Crystal record: Zr2Co2Al (P4/mbm)

The starting structure is a calculated one from the Alexandria database (agm002134566).

How was it computed?
Structure relaxed by r2SCAN in our DFT code. Also run on that structure: the hybrid HSE06 (our DFT code). Relaxed separately: PBEsol (our DFT code).

Computing times, on virtual CPUs of a shared AMD EPYC server
Method | k-points | One run
r2SCAN (our DFT code) | 5×5×10 | 60 s on 1 CPU
r2SCAN (GPAW) | 5×5×10 | not given
PBEsol (our DFT code) | 5×5×10 | 35 s on 1 CPU
r2SCAN+rVV10 (our DFT code) | 5×5×10 | 40 s on 1 CPU
HSE06 (our DFT code) | 5×5×10 | 2.5 min on 6 CPUs
PBEsol+DMFT (w2dynamics) | 10×6×6 | not given
One run is the wall time to compute the 10-atom cell from scratch, at fixed geometry with those k-points, plus any analysis of its bands, orbitals and charges, which differs between methods. DMFT's k-points and times are for primitive cells, which can have fewer atoms, and one run covers its bands and all the iterations of its loop.

The properties listed below are for a state with no moment on Co. HSE06 tends to make a metal's bands too wide and its moments too large, so a GGA is often nearer to measurement. The density of states is a broadened average over interpolated bands, and can be 20% or more from the value at the Fermi level itself.

Where are the atoms?
The crystal is tetragonal (P4/mbm). Its primitive cell in extended XYZ format, in Å:
10
Lattice="6.9254 0 0 0 6.9254 0 0 0 3.3159" pbc="T T T"
Al 0 0 1.658
Al 3.463 3.463 1.658
Co 2.568 6.031 1.658
Co 4.357 0.895 1.658
Co 0.895 2.568 1.658
Co 6.031 4.357 1.658
Zr 1.198 4.661 0
Zr 5.728 2.265 0
Zr 2.265 1.198 0
Zr 4.661 5.728 0

What does the calculation predict?
Property | Method and value
Formation energy (eV/atom) | r2SCAN gives −0.337, PBEsol gives −0.448
Volume per atom (Å³) | r2SCAN gives 15.90, PBEsol gives 15.58
Bulk modulus (GPa) | PBEsol gives 154
Density of states at E_F (states/eV per atom) | r2SCAN gives 0.92, HSE06 gives 0.56, PBEsol gives 0.98
Shear modulus (GPa) | PBEsol gives 52
Debye temperature from elasticity (K) | PBEsol gives 364

It has no band gap in r2SCAN, and the states at the Fermi level are mainly Co d and Zr d. It has none in HSE06 either. The force field EAM has no result, as it relaxes the parent to another structure. Dynamical mean-field theory (PBEsol+DMFT in w2dynamics; U = 7.3 eV and J = 0.88 eV on Co d) describes the paramagnet at 600 K. Such results depend on U and J. The paramagnet is a Fermi liquid. It has a mass enhancement of 1.3 and no large unscreened d moment.

What is known of its stability?
At 0 K, PBEsol finds no imaginary vibration at the zone centre.